Relaxed structures from a DFT study of interstitial N in Ga2O3 (C2/m)

They can include metastable forms and reference structures, such as a clean host or a free molecule. Learned potentials proposed many of the starting structures, and made any amorphous part.

A periodic cell (32 Ga, 1 N and 48 O atoms, charge -2, net moment 1 μB), relaxed in DD-RSH-CAM:
81
Lattice="7.5168 1.5199 -5.6385 -6.1282 7.5993 -0.0024 4.7396 7.5993 5.6432" pbc="T T T"
O 3.455 6.084 -5.321
Ga 5.292 3.017 -4.653
Ga 5.332 6.087 -4.665
O 1.113 7.547 -4.366
O 7.205 3.027 -4.346
Ga 2.151 6.077 -3.982
Ga 2.039 9.093 -4.046
O 5.061 1.471 -3.512
O 5.007 4.555 -3.51
O 5.039 7.61 -3.502
O 1.582 4.631 -3.122
O 8.573 7.621 -2.251
O 2.405 9.146 -2.268
O 2.435 12.168 -2.259
O 2.745 2.793 -2.241
O 2.824 6.366 -2.201
Ga 5.391 4.561 -1.723
Ga -0.677 6.03 -1.719
Ga 5.37 7.606 -1.704
Ga -0.746 9.091 -1.716
Ga 5.41 10.66 -1.647
N 6.477 12.183 -1.624
Ga 2.281 4.555 -1.401
O 6.354 6.083 -1.4
O 0.26 7.576 -1.438
O 6.381 9.112 -1.397
O 0.215 10.632 -1.414
O 0.241 4.548 -1.156
Ga 2.213 1.479 -1.066
Ga 8.27 6.104 -1.116
Ga 8.291 9.131 -1.08
Ga 2.126 10.638 -1.124
Ga 2.175 7.648 -1.041
O 4.023 4.563 -0.462
O 3.938 10.517 -0.507
O 3.998 13.769 -0.506
O -2.043 6.065 -0.433
O -2.016 9.049 -0.364
O 10.204 9.11 -0.428
O 4.11 7.663 -0.341
O 2.032 6.176 0.346
O -4.106 7.563 0.324
O 8.139 7.608 0.346
O 1.981 9.13 0.338
O 8.187 10.619 0.321
O 2.024 12.171 0.316
O 2.045 2.944 0.356
O 5.74 11.986 0.402
Ga 3.95 12.138 0.888
Ga 3.878 6.109 0.978
Ga -2.204 7.608 1.009
Ga 3.928 9.139 0.986
Ga -2.262 10.629 1.024
Ga 3.933 15.16 0.961
O 5.814 6.093 1.319
O -0.303 7.603 1.323
O 5.831 9.154 1.346
O -0.32 10.664 1.315
O -0.303 4.556 1.397
Ga 0.678 3.026 1.584
Ga 0.682 6.086 1.594
Ga 6.787 7.631 1.63
Ga 0.646 9.129 1.623
Ga 6.761 10.735 1.572
Ga 0.677 12.182 1.608
O 3.557 4.598 2.121
O 3.686 10.676 2.141
O 3.702 13.621 2.118
O 3.61 7.629 2.167
O -2.546 9.095 2.175
O 1.17 9.092 3.37
O 1.189 12.18 3.361
O 1.121 15.146 3.395
Ga 4.037 7.618 3.933
Ga 4.073 10.662 3.936
Ga -2.104 12.18 3.914
O 5.026 9.126 4.227
O -1.112 13.699 4.207
Ga 0.818 10.633 4.529
Ga 0.804 13.654 4.55
O 2.69 10.629 5.2

A periodic cell (32 Ga, 1 N and 48 O atoms, charge -3), relaxed in DD-RSH-CAM:
81
Lattice="7.5168 1.5199 -5.6385 -6.1282 7.5993 -0.0024 4.7396 7.5993 5.6432" pbc="T T T"
O 3.495 6.569 -5.373
Ga 5.192 3.002 -4.594
Ga 5.208 6.071 -4.611
O 7.181 2.965 -4.413
O 1.095 7.501 -4.353
Ga 8.033 4.54 -4.051
Ga 2.116 5.935 -4.112
Ga 2.031 9.049 -4.094
O 5.02 7.622 -3.483
O 5.092 1.456 -3.44
O 5.392 4.537 -3.421
O 8.581 7.56 -2.289
O 2.454 9.092 -2.297
O 2.386 12.138 -2.279
O 2.44 3.039 -2.22
O 2.438 6.072 -2.24
Ga -0.7 6.091 -1.76
Ga 5.41 7.6 -1.707
Ga -0.705 9.092 -1.661
Ga 5.482 10.676 -1.674
Ga 5.468 4.538 -1.624
O 0.192 4.539 -1.405
O 6.38 6.092 -1.357
O 0.287 7.587 -1.397
O 6.387 9.089 -1.439
O 0.277 10.596 -1.336
N 6.427 12.174 -1.297
Ga 2.116 1.578 -1.072
Ga 2.131 4.554 -1.11
Ga 8.298 6.059 -1.086
Ga 2.175 7.581 -1.115
Ga 8.328 9.065 -1.133
Ga 2.181 10.6 -1.117
O -1.997 6.264 -0.473
O 10.25 8.982 -0.457
O 4.01 10.588 -0.455
O 4.027 13.661 -0.457
O 4.063 4.556 -0.41
O 4.049 7.584 -0.44
O -2.064 9.181 -0.404
O 2.012 6.068 0.317
O 8.142 7.446 0.315
O -4.112 7.743 0.302
O 2.003 9.086 0.312
O 1.988 12.132 0.31
O 1.969 3.075 0.356
O 8.212 10.018 0.424
Ga 3.902 6.075 0.995
Ga -2.214 7.63 0.966
Ga 3.891 9.137 0.978
Ga -2.245 10.646 1.038
Ga 3.826 12.158 0.986
Ga 3.922 15.164 0.954
O -0.344 4.603 1.241
O 7.982 12.138 1.166
O 5.813 6.11 1.326
O -0.291 7.648 1.33
O 5.772 9.17 1.31
O -0.296 10.664 1.338
O 5.571 12.13 1.481
Ga 0.641 6.095 1.571
Ga 6.794 7.67 1.556
Ga 6.849 10.737 1.555
Ga 0.674 12.191 1.648
Ga 0.703 9.158 1.675
O 3.568 7.602 2.118
O 3.426 10.607 2.146
O 3.504 13.706 2.149
O 3.591 4.584 2.157
O -2.525 9.116 2.163
O 1.077 15.301 3.347
O 1.168 9.098 3.432
O 1.203 12.227 3.379
Ga 4.024 7.601 3.893
Ga 3.909 10.649 3.902
Ga -2.039 12.147 3.96
O -1.093 13.723 4.136
O 4.934 9.159 4.188
Ga 0.844 13.783 4.468
Ga 0.715 10.74 4.724
O 2.595 10.643 5.252

A periodic cell (32 Ga, 1 N and 48 O atoms, charge -2, net moment 1 μB), relaxed in DD-RSH-CAM:
81
Lattice="7.5168 1.5199 -5.6385 -6.1282 7.5993 -0.0024 4.7396 7.5993 5.6432" pbc="T T T"
O 3.496 6.56 -5.371
Ga 5.244 2.991 -4.604
Ga 5.233 6.087 -4.609
O 3.243 4.558 -4.451
O 7.202 2.959 -4.399
O 1.093 7.513 -4.34
Ga 2.128 5.964 -4.093
Ga 2.056 9.048 -4.084
Ga 8.044 4.542 -4.043
O 5.022 7.626 -3.479
O 5.054 1.466 -3.448
O 5.406 4.537 -3.429
O 8.589 7.562 -2.286
O 2.468 9.095 -2.286
O 2.39 12.138 -2.268
O 2.442 3.04 -2.223
O 2.433 6.077 -2.234
Ga -0.69 6.099 -1.75
Ga 5.405 7.583 -1.704
Ga -0.714 9.097 -1.672
Ga 5.4 10.598 -1.691
Ga 5.465 4.536 -1.633
O 0.218 4.547 -1.45
O 0.285 7.6 -1.4
O 6.377 9.081 -1.435
O 6.38 6.086 -1.35
O 0.266 10.595 -1.316
N 6.396 12.164 -1.305
Ga 2.125 1.569 -1.071
Ga 2.142 4.556 -1.1
Ga 8.285 6.061 -1.084
Ga 2.173 7.587 -1.105
Ga 8.329 9.057 -1.139
Ga 2.165 10.599 -1.112
O -1.991 6.236 -0.466
O 10.258 8.994 -0.45
O 4.005 10.583 -0.455
O 4.021 13.668 -0.462
O 4.066 4.558 -0.407
O 4.053 7.589 -0.428
O -2.064 9.177 -0.403
O 2.021 6.075 0.322
O 8.147 7.476 0.316
O -4.098 7.736 0.307
O 2.005 9.097 0.322
O 8.226 10.119 0.34
O 1.985 12.132 0.326
O 1.974 3.077 0.353
Ga 3.907 6.083 0.99
Ga -2.207 7.623 0.958
Ga 3.904 9.132 0.987
Ga -2.252 10.646 1.012
Ga 3.806 12.155 1.011
Ga 3.925 15.171 0.965
O -0.325 4.604 1.23
O 5.815 6.105 1.334
O -0.292 7.646 1.332
O 5.796 9.174 1.312
O 5.603 12.136 1.274
O -0.326 10.661 1.397
Ga 0.647 6.098 1.573
Ga 6.795 7.659 1.566
Ga 6.868 10.732 1.565
Ga 0.699 9.157 1.667
Ga 0.666 12.183 1.66
O 3.576 7.606 2.129
O 3.595 4.577 2.159
O -2.524 9.125 2.163
O 3.459 10.611 2.152
O 3.518 13.698 2.152
O 1.111 9.13 3.441
O 1.144 12.171 3.408
O 1.08 15.279 3.356
Ga 4.037 7.615 3.903
Ga 3.937 10.652 3.911
Ga -2.111 12.213 3.945
O -1.103 13.719 4.148
O 4.952 9.161 4.197
Ga 0.845 13.76 4.469
Ga 0.766 10.67 4.811
O 2.635 10.641 5.267

A periodic cell (32 Ga, 1 N and 48 O atoms, charge +1), relaxed in DD-RSH-CAM:
81
Lattice="7.5168 1.5199 -5.6385 -6.1282 7.5993 -0.0024 4.7396 7.5993 5.6432" pbc="T T T"
O 3.443 6.047 -5.268
Ga 5.335 3.004 -4.601
Ga 5.328 6.031 -4.603
O 7.232 3.012 -4.29
O 1.119 7.551 -4.279
Ga 8.186 4.531 -3.981
Ga 2.084 9.091 -4.015
Ga 2.142 6.065 -3.926
O 5.008 7.545 -3.464
O 5.018 1.498 -3.444
O 5.011 4.524 -3.433
O 2.506 3.03 -2.198
O 2.545 6.064 -2.165
O 8.609 7.556 -2.206
O 2.484 9.125 -2.228
O 2.516 12.166 -2.205
Ga 5.415 4.535 -1.652
Ga 5.485 7.587 -1.718
Ga -0.669 9.103 -1.682
Ga 5.447 10.583 -1.672
Ga -0.68 6.056 -1.633
O 0.297 4.536 -1.353
O 0.285 7.585 -1.373
O 6.448 9.086 -1.378
O 6.389 6.05 -1.347
O 0.274 10.63 -1.346
O 6.526 12.018 -1.268
Ga 2.174 1.478 -1.081
Ga 2.17 7.625 -1.074
Ga 5.607 13.547 -1.136
Ga 2.186 4.54 -1.021
Ga 8.29 6.063 -1.023
Ga 8.352 9.085 -1.041
Ga 2.2 10.637 -1.048
O 4.1 7.658 -0.469
O -2.04 6.053 -0.37
O -2.046 9.086 -0.417
O 10.233 9.053 -0.391
O 4.092 10.647 -0.382
O 4.085 4.558 -0.301
O 4.056 13.65 -0.241
O 2.039 6.107 0.342
O -4.075 7.573 0.348
O 2.048 3.026 0.385
O 8.165 7.567 0.373
O 2.051 9.131 0.354
O 8.224 10.593 0.38
O 2.029 12.142 0.377
Ga 3.984 6.268 0.793
Ga -2.178 10.459 0.937
Ga -2.198 7.523 1.03
Ga 3.953 9.194 1.031
Ga 3.897 12.17 1.12
Ga 3.916 15.179 1.085
O -0.281 7.588 1.34
O 5.867 9.14 1.34
O -0.278 4.542 1.352
O 5.811 6.066 1.362
O -0.31 10.619 1.398
O 5.857 12.178 1.359
Ga 0.685 6.074 1.642
Ga 6.804 7.597 1.646
Ga 6.85 10.65 1.647
Ga 0.709 9.1 1.653
Ga 0.679 12.146 1.659
O 3.683 7.67 2.131
O -2.496 9.013 2.189
O 3.627 10.656 2.221
O 3.586 13.675 2.258
O 3.414 5.239 2.388
N -2.545 11.671 2.577
O 1.18 9.069 3.419
O 1.121 12.124 3.434
O 1.102 15.166 3.419
Ga 4.043 7.532 3.926
Ga 4.082 10.603 3.992
O 5.02 9.062 4.265
O -1.08 13.617 4.307
Ga 0.897 10.575 4.585
Ga 0.838 13.649 4.588
O 2.728 10.614 5.273

A periodic cell (32 Ga and 48 O atoms), relaxed in HSE06:
80
Lattice="7.5168 1.5199 -5.6385 -6.1282 7.5993 -0.0024 4.7396 7.5993 5.6432" pbc="T T T"
O 3.437 6.079 -5.263
Ga 5.324 3.041 -4.576
Ga 5.326 6.077 -4.577
O 1.105 7.601 -4.254
O 7.236 3.04 -4.249
Ga 8.226 4.558 -3.958
Ga 2.096 6.082 -3.968
Ga 2.094 9.119 -3.957
O 4.983 1.522 -3.417
O 4.984 4.559 -3.417
O 4.987 7.594 -3.416
O 2.555 3.036 -2.186
O 2.555 6.084 -2.191
O 8.682 7.599 -2.182
O 2.553 9.12 -2.183
O 2.551 12.158 -2.185
Ga 5.439 4.559 -1.642
Ga -0.684 6.076 -1.643
Ga 5.439 7.597 -1.639
Ga -0.69 9.119 -1.643
Ga 5.44 10.638 -1.635
O 0.298 7.599 -1.356
O 6.428 9.117 -1.351
O 0.298 10.639 -1.352
O 0.304 4.558 -1.347
O 6.429 6.078 -1.349
O 6.427 12.158 -1.343
Ga 2.21 1.517 -1.022
Ga 2.216 4.562 -1.04
Ga 8.34 6.079 -1.023
Ga 2.21 7.6 -1.025
Ga 8.34 9.119 -1.028
Ga 2.211 10.639 -1.027
O 4.096 4.559 -0.347
O -2.027 6.077 -0.345
O 4.1 7.598 -0.341
O -2.029 9.115 -0.343
O 10.226 9.121 -0.343
O 4.098 10.639 -0.34
O 4.098 13.676 -0.34
O 2.051 3.031 0.382
O 2.05 6.085 0.382
O -4.081 7.596 0.383
O 8.177 7.596 0.388
O 2.048 9.119 0.383
O 8.177 10.64 0.382
O 2.045 12.156 0.382
Ga 3.936 6.081 1.067
Ga -2.194 7.594 1.067
Ga 3.935 9.119 1.068
Ga -2.193 10.634 1.068
Ga 3.932 12.157 1.07
Ga 3.933 15.199 1.068
O -0.279 4.558 1.39
O 5.846 6.079 1.393
O -0.28 7.597 1.388
O 5.848 9.117 1.391
O -0.284 10.637 1.391
O 5.846 12.157 1.402
Ga 0.708 6.078 1.681
Ga 6.834 7.597 1.686
Ga 0.705 9.118 1.679
Ga 6.838 10.635 1.678
Ga 0.702 12.158 1.679
O 3.593 4.558 2.223
O 3.595 7.6 2.226
O -2.531 9.116 2.227
O 3.594 10.639 2.226
O 3.593 13.677 2.226
O 1.16 9.12 3.454
O 1.162 12.156 3.452
O 1.161 15.195 3.458
Ga 4.053 7.597 4
Ga 4.056 10.64 3.999
Ga -2.079 12.156 3.998
O 5.039 9.119 4.29
O -1.09 13.675 4.285
Ga 0.824 10.638 4.613
Ga 0.823 13.675 4.614
O 2.713 10.64 5.296

A periodic cell (32 Ga, 1 N and 48 O atoms, charge +2, net moment 1 μB), relaxed in DD-RSH-CAM:
81
Lattice="7.5168 1.5199 -5.6385 -6.1282 7.5993 -0.0024 4.7396 7.5993 5.6432" pbc="T T T"
O 3.431 6.072 -5.243
Ga 5.273 3.025 -4.508
Ga 5.259 6.132 -4.513
O 7.192 3.078 -4.252
O 1.119 7.627 -4.249
Ga 2.054 6.086 -3.972
Ga 2.092 9.168 -3.93
O 5.016 1.517 -3.366
O 4.978 4.574 -3.399
O 4.968 7.638 -3.384
N 2.762 11.574 -2.674
O 8.859 5.094 -2.635
O 2.564 3.021 -2.253
O 2.482 6.02 -2.194
O 8.613 7.64 -2.129
O 2.45 9.021 -2.132
Ga 5.481 4.557 -1.645
Ga -0.713 6.018 -1.616
Ga 5.447 7.618 -1.625
Ga -0.645 9.088 -1.608
Ga 5.479 10.644 -1.642
O 6.459 6.091 -1.375
O 0.347 10.634 -1.373
O 0.22 4.419 -1.286
O 0.267 7.531 -1.313
O 6.435 9.133 -1.306
O 6.42 12.18 -1.329
Ga 2.277 1.539 -1.054
Ga 2.293 4.511 -1.085
Ga 2.173 7.487 -1.01
Ga 8.358 9.189 -1.017
Ga 8.252 6.295 -0.797
Ga 2.144 10.411 -0.834
O 4.136 4.542 -0.355
O 4.05 10.65 -0.435
O 4.058 13.681 -0.391
O -1.943 3.046 -0.329
O -2.071 6.098 -0.338
O 4.094 7.572 -0.335
O -2.001 9.137 -0.336
O 10.209 9.117 -0.308
O 2.039 3.05 0.238
O 2.028 12.178 0.264
O 2.056 6.037 0.412
O -4.085 7.647 0.409
O 2.037 9.023 0.446
O 8.187 10.671 0.389
Ga 0.212 3.063 0.484
O 8.176 7.661 0.498
Ga 3.951 9.039 1.042
Ga -2.136 10.649 1.042
Ga 3.95 12.188 0.958
Ga 3.948 6.066 1.082
Ga -2.192 7.615 1.068
Ga 3.966 15.224 1.136
O -0.353 4.568 1.353
O 5.878 6.074 1.37
O -0.286 7.572 1.433
O 5.82 9.138 1.394
O -0.221 10.632 1.363
O 5.824 12.16 1.364
Ga 6.815 10.652 1.645
Ga 0.696 6.036 1.708
Ga 6.774 7.619 1.733
Ga 0.677 9.086 1.736
Ga 0.728 12.159 1.68
O 3.519 10.64 2.04
O 3.675 4.547 2.218
O -2.47 9.16 2.22
O 3.644 13.643 2.22
O 3.674 7.593 2.272
O 1.178 9.174 3.486
O 1.167 12.165 3.465
O 1.091 15.22 3.487
Ga 3.853 10.63 3.766
Ga -2.048 12.194 4
Ga 4.061 7.632 4.068
O -1.086 13.706 4.323
O 4.964 9.247 4.369
Ga 0.814 13.7 4.641
Ga 0.792 10.676 4.651

A periodic cell (32 Ga, 1 N and 48 O atoms, charge +2, atomic moments summing to 0.8 μB), relaxed in r2SCAN:
81
Lattice="7.5168 1.5199 -5.6385 -6.1282 7.5993 -0.0024 4.7396 7.5993 5.6432" pbc="T T T"
O 3.423 6.077 -5.265
Ga 5.262 3.022 -4.482
Ga 5.247 6.139 -4.495
O 1.108 7.63 -4.251
O 7.192 3.097 -4.192
Ga 2.065 6.091 -3.972
Ga 2.106 9.17 -3.935
O 4.952 1.506 -3.358
O 4.91 4.578 -3.391
O 4.9 7.654 -3.38
O 8.864 5.108 -2.652
N 2.751 11.532 -2.691
O 2.623 3.022 -2.246
O 2.535 6.025 -2.199
O 8.69 7.649 -2.141
O 2.51 9.009 -2.148
Ga 5.47 4.559 -1.644
Ga -0.725 6.006 -1.626
Ga 5.439 7.62 -1.632
Ga -0.665 9.077 -1.605
Ga 5.484 10.642 -1.638
O 6.466 6.094 -1.4
O 0.335 10.625 -1.378
O 0.229 4.408 -1.288
O 0.273 7.519 -1.325
O 6.455 9.128 -1.307
O 6.436 12.182 -1.329
Ga 2.276 1.535 -1.058
Ga 2.296 4.519 -1.077
Ga 2.179 7.495 -1.012
Ga 8.376 9.182 -1.012
Ga 2.157 10.432 -0.893
Ga 8.272 6.276 -0.848
O 4.069 10.638 -0.414
O 4.075 13.685 -0.374
O -1.93 3.048 -0.292
O 4.145 4.552 -0.33
O -2.055 6.095 -0.314
O 4.104 7.562 -0.323
O -1.997 9.13 -0.306
O 10.232 9.13 -0.28
O 2.025 12.173 0.225
O 2.047 3.048 0.259
O 2.043 6.024 0.389
O -4.096 7.655 0.379
O 2.023 9.016 0.41
O 8.179 10.675 0.375
Ga 0.199 3.071 0.466
O 8.173 7.667 0.463
Ga 3.937 9.048 1.021
Ga 3.938 12.181 0.958
Ga 3.947 6.066 1.088
Ga -2.197 7.62 1.07
Ga -2.162 10.657 1.051
Ga 3.954 15.217 1.13
O -0.363 4.563 1.399
O 5.877 6.069 1.376
O 5.803 9.143 1.422
O -0.24 10.632 1.392
O 5.807 12.161 1.393
O -0.297 7.577 1.46
Ga 0.708 6.034 1.711
Ga 6.789 7.621 1.722
Ga 0.699 9.091 1.736
Ga 6.822 10.654 1.657
Ga 0.754 12.153 1.673
O 3.435 10.64 2.032
O 3.625 4.552 2.231
O -2.542 9.165 2.238
O 3.581 13.635 2.217
O 3.62 7.598 2.266
O 1.261 9.177 3.486
O 1.246 12.162 3.459
O 1.163 15.216 3.472
Ga 3.809 10.624 3.758
Ga -2.048 12.2 4.002
Ga 4.052 7.636 4.057
O -1.064 13.715 4.3
O 4.969 9.254 4.376
Ga 0.808 10.674 4.646
Ga 0.831 13.701 4.632
